MgIr2Zn6 (R-3m)

The starting structure is a calculated one from the Alexandria database (agm005675125).

Method
Our DFT code relaxed the cell in r2SCAN, with our DFT code's soft PAW datasets, plane waves to 500 eV, Gaussian smearing of 0.1 eV. A copy was also relaxed with PBEsol (our DFT code) and the machine-learned potential PET-OMat-S.

Computing times, on virtual CPUs of a shared AMD EPYC server
Method | k-points | One run
r2SCAN (our DFT code) | 7×7×7 | 44 s on 1 CPU
r2SCAN (VASP) | 7×7×7 | not given
PBEsol (our DFT code) | 7×7×7 | 24 s on 1 CPU
r2SCAN+SOC (our DFT code) | 7×7×7 | 84 s on 1 CPU
HSE06 (our DFT code) | 7×7×7 | 61 s on 8 CPUs
HSE12s (our DFT code) | 7×7×7 | 53 s on 8 CPUs
PET-OMat-S | n/a | under 1 s on 1 CPU
One run is the wall time to compute the 9-atom cell from scratch, at fixed geometry with those k-points, plus any analysis of its bands, orbitals and charges, which differs between methods.

The density of states is a broadened average over interpolated bands, and can be 20% or more from the value at the Fermi level itself.

Properties
Property | r2SCAN | PBEsol | PET-OMat-S
Formation energy (eV/atom) | −0.212 | −0.176 | −0.191
Volume per atom (Å³) | 13.93 | 13.77 | 14.47
Bulk modulus (GPa) | n/a | 151 | 128
Density of states at E_F (states/eV per atom) | 0.26 | 0.28 | n/a
Shear modulus (GPa) | n/a | 67 | 59
Debye temperature from elasticity (K) | n/a | 348 | 328
Highest phonon at Γ (cm⁻¹) | n/a | 375 | 357

It has no band gap in r2SCAN. It has none in HSE06 or HSE12s either.

Stability
At 0 K, PBEsol finds no imaginary vibration at the zone centre.

Structure
data_MgIr2Zn6
_symmetry_space_group_name_H-M 'R-3m'
_symmetry_Int_Tables_number 166
_cell_length_a 7.328
_cell_length_b 7.328
_cell_length_c 8.086
_cell_angle_alpha 90
_cell_angle_beta 90
_cell_angle_gamma 120
loop_
_atom_site_label
_atom_site_fract_x
_atom_site_fract_y
_atom_site_fract_z
Mg1 0 0 0
Zn1 0 0.3288 0.5
Ir1 0 0 0.3237